Computed properties of NbTa3B4 (Pmm2)

NbTa3B4 was built from TiTa3B4 (Pmm2) by replacing Ti by Nb.

The geometry is from r2SCAN (VASP, 520 eV cutoff) under symmetry constraints. Single-point runs followed with RPA@r2SCAN (VASP). Values from the machine-learned potential MACE-MPA-0 follow a separate relaxation.

Computing times, on virtual CPUs of a shared AMD EPYC server
Method | k-points | One run
r2SCAN (VASP) | 12×12×5 | not given
r2SCAN (GPAW) | 12×12×5 | 4.3 min on 8 CPUs
r2SCAN+rVV10 (VASP) | 12×12×5 | not given
HSE06 (VASP) | 10×10×4 | not given
RPA@r2SCAN (VASP) | n/a | not given
MACE-MPA-0 | n/a | under 1 s on 1 CPU
PBEsol+DMFT (w2dynamics) | 12×10×4 | not given
One run is the wall time to compute the 8-atom cell from scratch, at fixed geometry with those k-points, plus any analysis of its bands, orbitals and charges, which differs between methods. HSE06 (VASP) takes its exact exchange from every second k-point along each axis. The RPA's time for a cell covers about twenty starts of its program, on the primitive cell and several k-meshes, which count as one run. DMFT's k-points and times are for primitive cells, which can have fewer atoms, and one run covers its bands and all the iterations of its loop.

The RPA's numerical error is about 5 meV per atom in a crystal with a clear gap and 15 in one without, or at times three times that, so it doesn't resolve smaller differences. The density of states is a broadened average over interpolated bands, and can be 20% or more from the value at the Fermi level itself.

Formation energy (eV/atom): r2SCAN gives −0.865, RPA@r2SCAN gives −0.860, MACE-MPA-0 gives −0.817
Volume per atom (Å³): r2SCAN gives 11.29, MACE-MPA-0 gives 11.40
Bulk modulus (GPa): MACE-MPA-0 gives 345
Density of states at E_F (states/eV per atom): r2SCAN gives 0.20

It has no band gap in r2SCAN, and the states at the Fermi level are mainly Ta d and Nb d. It has none in HSE06 either. Dynamical mean-field theory (PBEsol+DMFT in w2dynamics; U = 3 eV and J = 0.48 eV on Nb d) describes the paramagnet at 600 K. Such results depend on U and J. The paramagnet is a Fermi liquid. It has a mass enhancement of 1.0 and no large unscreened d moment.

At 0 K, MACE-MPA-0 finds no imaginary vibration in a supercell of 32 atoms.

The crystal is orthorhombic (Pmm2). Its primitive cell in fractional coordinates:
a, b, c = 3.158, 3.286, 8.707 Å; α, β, γ = 90°, 90°, 90°
B 0 0 0.7042
B 0 0.5 0.2048
B 0.5 0 0.5848
B 0.5 0.5 0.0864
Nb 0 0 0.9996
Ta 0 0.5 0.4995
Ta 0.5 0 0.2903
Ta 0.5 0.5 0.7901